SrCo2Sn2O8 (P1)

The starting structure is that of BaAl2Si2O8 (P-3), with Al replaced by Co, Ba replaced by Sr, and Si replaced by Sn.

VASP relaxed the atoms and the lattice in PBE+U, with PBE PAW potentials (O, Co, Sr_sv, Sn_d), a 520 eV cutoff, Gaussian smearing of 0.05 eV, U = 3.32 eV on Co d and 5×5×3 k-points along the computed cell's own vectors. r2SCAN was run once at that geometry, with no U, from the same starting spins. The spins are collinear and spin–orbit coupling is left out, so no moment has an orbital part. An atom's moment is the part within a sphere round it, so the atoms' moments needn't add up to the cell's. In a test, such moments on V to Ni lay typically 0.2 to 0.4 μB from measured ordered moments. In a test, a search of spin orders like the one below ended with antiparallel spins for three in four known antiferromagnets, and with parallel ones for seven in eight ferromagnets.

Computing times, on virtual CPUs of a shared server
Method | k-points | Work | Runs | Total CPU time
PBE+U (VASP) | 5×5×3 | 1 cell of 13 atoms, relaxed | 46 | 17 h
r2SCAN (VASP) | 5×5×3 | 1 cell of 13 atoms, fixed geometry | 1 | 3.7 h
A total includes any relaxation, mostly from another method's geometry, and further runs for band edges, spin states, other properties or references, whose cells and meshes can differ.

The PBE+U formation energy is against the pure elements, each relaxed by the same method but with no U on Co. It includes the fitted corrections of Wang et al. (2021) that the Materials Project uses: −0.687 eV for each O and −1.638 eV for each Co. In a test on known compounds, such values lay typically 0.05 eV per atom from measured enthalpies, and over 0.18 in one case of ten. It doesn't show whether the crystal is stable against other compounds.

The crystal is triclinic, P1 (No. 1), with a = 5.600 Å, b = 5.664 Å, c = 8.102 Å, α = 90.6°, β = 91.4°, γ = 119.2°. These and the sites are of the conventional cell, and the computed one has 13 atoms.

Element | Site | Position | Spin moment in PBE+U (μB) | Spin moment in r2SCAN (μB)
O | 1a | 0.5882, 0.3320, 0.4854 | 0.23 | 0.25
O | 1a | 0.2821, 0.6952, 0.5142 | 0.24 | 0.26
O | 1a | 0.4031, 0.0096, 0.1782 | 0.18 | 0.20
O | 1a | 0.0054, 0.3623, 0.1915 | 0.18 | 0.20
O | 1a | 0.6699, 0.6421, 0.1975 | 0.14 | 0.16
O | 1a | 0.6387, 0.9792, 0.8004 | 0.15 | 0.16
O | 1a | 0.0035, 0.6181, 0.8189 | 0.17 | 0.19
O | 1a | 0.3617, 0.3695, 0.8235 | 0.17 | 0.19
Co | 1a | 0.6876, 0.3348, 0.2771 | 3.02 | 2.98
Co | 1a | 0.3252, 0.6495, 0.7281 | 3.02 | 2.97
Sr | 1a | 0.0046, 0.9934, 0.0027 | 0.01 | 0.01
Sn | 1a | 0.6555, 0.3171, 0.7235 | 0.04 | 0.03
Sn | 1a | 0.3563, 0.6721, 0.2808 | 0.04 | 0.04

Net spin moment of the 13-atom cell: PBE+U gives 8.00 μB, r2SCAN gives 8.00 μB
Formation energy: PBE+U gives −1.825 eV/atom
Volume: PBE+U gives 17.24 Å³ per atom

In PBE+U the state given has parallel spins, and a gap at the computed k-points. Its spins started with sizes of 0.6 μB on Co. The crystal was first relaxed from a start with parallel spins, and two other patterns of signs were then tried at that geometry. The first state was taken further. The nearest other had antiparallel spins that cancel, and lay within 1 meV per atom of Co of it, above or below. So small a difference leaves the true order open. While the symmetry was kept, the lowest of these states had partly filled d levels and no gap. So it was relaxed again with no symmetry, which lets the d orbitals fill otherwise. That lowered it by 54 meV per atom, and gave the structure and values here. The orders weren't compared again. Any distortions of under 0.02 Å were then averaged out. The crystal started in the space group P-3 and ended in P1. That change may belong to this one state at 0 K, and need not be seen in a sample.